Relaxed structures: BaAg2SnS4

In BaAg2SnS4, every S atom was replaced by O or Te. Each began in the structure of BaAg2SnS4, and the atoms and the lattice relaxed within its symmetry.

BaAg2SnS4 (I222), relaxed in r2SCAN+D3(BJ) (our DFT code):
{"group": "I222", "cell": {"a": 6.851, "b": 7.136, "c": 8.087}, "sites": [["Ag", "4i", 0, 0, 0.3108], ["Ba", "2b", 0, 0.5, 0.5], ["S", "8k", 0.2026, 0.3052, 0.1703], ["Sn", "2d", 0, 0.5, 0]]}

BaAg2SnS4 (I222), relaxed in OFR2 (VASP):
{"group": "I222", "cell": {"a": 6.804, "b": 7.129, "c": 8.069}, "sites": [["Ag", "4i", 0, 0, 0.3145], ["Ba", "2b", 0, 0.5, 0.5], ["S", "8k", 0.2038, 0.3052, 0.1724], ["Sn", "2d", 0, 0.5, 0]]}

BaAg2SnS4 (I222), relaxed in HISS (our DFT code):
{"group": "I222", "cell": {"a": 6.87, "b": 7.162, "c": 8.213}, "sites": [["Ag", "4i", 0, 0, 0.2938], ["Ba", "2b", 0, 0.5, 0.5], ["S", "8k", 0.2005, 0.3087, 0.1667], ["Sn", "2d", 0, 0.5, 0]]}

BaAg2SnS4 (I222), relaxed in optB88-vdW (CP2K):
{"group": "I222", "cell": {"a": 6.956, "b": 7.248, "c": 8.262}, "sites": [["Ag", "4i", 0, 0, 0.3092], ["Ba", "2b", 0, 0.5, 0.5], ["S", "8k", 0.2018, 0.3056, 0.1722], ["Sn", "2d", 0, 0.5, 0]]}

BaAg2SnO4 (I222), relaxed in PBEsol (our DFT code):
{"group": "I222", "cell": {"a": 5.922, "b": 6.102, "c": 7.196}, "sites": [["Ag", "4i", 0, 0, 0.3018], ["Ba", "2b", 0, 0.5, 0.5], ["O", "8k", 0.1892, 0.3144, 0.165], ["Sn", "2d", 0, 0.5, 0]]}

BaAg2SnO4 (I222), relaxed in OFR2 (VASP):
{"group": "I222", "cell": {"a": 5.942, "b": 6.115, "c": 7.173}, "sites": [["Ag", "4i", 0, 0, 0.3001], ["Ba", "2b", 0, 0.5, 0.5], ["O", "8k", 0.1889, 0.3142, 0.1653], ["Sn", "2d", 0, 0.5, 0]]}

BaAg2SnO4 (I222), relaxed in HSE06 (our DFT code):
{"group": "I222", "cell": {"a": 6.028, "b": 6.157, "c": 7.236}, "sites": [["Ag", "4i", 0, 0, 0.2921], ["Ba", "2b", 0, 0.5, 0.5], ["O", "8k", 0.1869, 0.3184, 0.1596], ["Sn", "2d", 0, 0.5, 0]]}

BaAg2SnO4 (I222), relaxed in HISS (our DFT code):
{"group": "I222", "cell": {"a": 6.019, "b": 6.066, "c": 7.222}, "sites": [["Ag", "4i", 0, 0, 0.2801], ["Ba", "2b", 0, 0.5, 0.5], ["O", "8k", 0.1867, 0.3154, 0.1555], ["Sn", "2d", 0, 0.5, 0]]}

BaAg2SnTe4 (I222), relaxed in PBEsol (our DFT code):
{"group": "I222", "cell": {"a": 7.512, "b": 7.921, "c": 8.713}, "sites": [["Ag", "4i", 0, 0, 0.3323], ["Ba", "2b", 0, 0.5, 0.5], ["Sn", "2d", 0, 0.5, 0], ["Te", "8k", 0.213, 0.2963, 0.1828]]}

BaAg2SnTe4 (I222), relaxed in r2SCAN+D3(BJ) (our DFT code):
{"group": "I222", "cell": {"a": 7.587, "b": 8.089, "c": 8.777}, "sites": [["Ag", "4i", 0, 0, 0.3305], ["Ba", "2b", 0, 0.5, 0.5], ["Sn", "2d", 0, 0.5, 0], ["Te", "8k", 0.2117, 0.3014, 0.1781]]}

BaAg2SnTe4 (I222), relaxed in OFR2 (VASP):
{"group": "I222", "cell": {"a": 7.538, "b": 8.002, "c": 8.743}, "sites": [["Ag", "4i", 0, 0, 0.3322], ["Ba", "2b", 0, 0.5, 0.5], ["Sn", "2d", 0, 0.5, 0], ["Te", "8k", 0.2124, 0.2997, 0.1803]]}

BaAg2SnTe4 (I222), relaxed in HSE06 (our DFT code):
{"group": "I222", "cell": {"a": 7.586, "b": 8.294, "c": 8.908}, "sites": [["Ag", "4i", 0, 0, 0.3221], ["Ba", "2b", 0, 0.5, 0.5], ["Sn", "2d", 0, 0.5, 0], ["Te", "8k", 0.2109, 0.3083, 0.1774]]}

BaAg2SnTe4 (I222), relaxed in HISS (our DFT code):
{"group": "I222", "cell": {"a": 7.591, "b": 8.239, "c": 8.899}, "sites": [["Ag", "4i", 0, 0, 0.3159], ["Ba", "2b", 0, 0.5, 0.5], ["Sn", "2d", 0, 0.5, 0], ["Te", "8k", 0.2096, 0.3082, 0.1758]]}

BaAg2SnTe4 (I222), relaxed in optB88-vdW (CP2K):
{"group": "I222", "cell": {"a": 7.739, "b": 8.181, "c": 8.954}, "sites": [["Ag", "4i", 0, 0, 0.3313], ["Ba", "2b", 0, 0.5, 0.5], ["Sn", "2d", 0, 0.5, 0], ["Te", "8k", 0.2109, 0.3005, 0.181]]}
